Crystal record: ScInTe3 (Cmc21)

The starting structure is a calculated one from the Alexandria database (agm005913245).

Structure relaxed by r2SCAN+rVV10 in our DFT code. Also run on that structure: the hybrid HSE06 (our DFT code) and HLE17 (VASP). Relaxed separately: rVV10 (our DFT code).

Computing times, on virtual CPUs of a shared AMD EPYC server
Method | k-points | One run
r2SCAN+rVV10 (our DFT code) | 6×4×6 | 89 s on 2 CPUs
r2SCAN+rVV10 (VASP) | 6×4×6 | not given
rVV10 (our DFT code) | 6×4×6 | 88 s on 1 CPU
r2SCAN (our DFT code) | 6×4×6 | 99 s on 1 CPU
HLE17 (VASP) | 6×4×6 | not given
HSE06 (our DFT code) | 4×2×4 | 2.1 min on 2 CPUs
HSE03 (VASP) | 4×2×4 | not given
One run is the wall time to compute the 10-atom cell from scratch, at fixed geometry with those k-points, plus any analysis of its bands, orbitals and charges, which differs between methods. Semilocal runs correct the energies, forces and stresses of HSE06 (our DFT code) and HSE03 (VASP) for a coarse k-mesh, and a single run's time leaves them out.

Spin-orbit coupling is left out of the properties listed below, though the crystal holds Te. HLE17 is the meta-GGA TPSS with its exchange raised by a quarter and its correlation halved, for band gaps. The HSE06 k-mesh is coarse, which can put its gap about 0.05 eV off.

data_ScInTe3
_symmetry_space_group_name_H-M 'Cmc21'
_symmetry_Int_Tables_number 36
_cell_length_a 4.285
_cell_length_b 21.818
_cell_length_c 7.063
_cell_angle_alpha 90
_cell_angle_beta 90
_cell_angle_gamma 90
loop_
_atom_site_label
_atom_site_fract_x
_atom_site_fract_y
_atom_site_fract_z
Sc1 0 0.1675 0.0004
In1 0 0.3809 0.081
Te1 0 0.0581 0.7546
Te2 0 0.2683 0.2822
Te3 0 0.6036 0.1954

Sc has 6 Te at 2.90 to 2.99 Å; In has 4 Te at 2.74 to 2.84 Å.

Property | r2SCAN+rVV10 | HSE06 | rVV10 | HLE17
Band gap (eV) | 0.75 | 1.16 | 0.30 | 0.78
Formation energy (eV/atom) | −0.920 | n/a | −0.711 | n/a
Volume per atom (Å³) | 33.01 | n/a | 33.87 | n/a
Bulk modulus (GPa) | n/a | n/a | 27 | n/a
Harmonic-mean electron mass (m_e) | 0.479 | 0.440 | 0.429 | 0.555
Harmonic-mean hole mass (m_e) | 0.40 | 0.38 | 0.35 | 0.48
Shear modulus (GPa) | n/a | n/a | 13 | n/a
Highest TO phonon at Γ (cm⁻¹) | n/a | n/a | 217 | n/a

In r2SCAN+rVV10 the gap is indirect; the valence edge is mainly Te p; the conduction edge is mainly Sc d and In s.

At 0 K, rVV10 finds no imaginary vibration at the zone centre.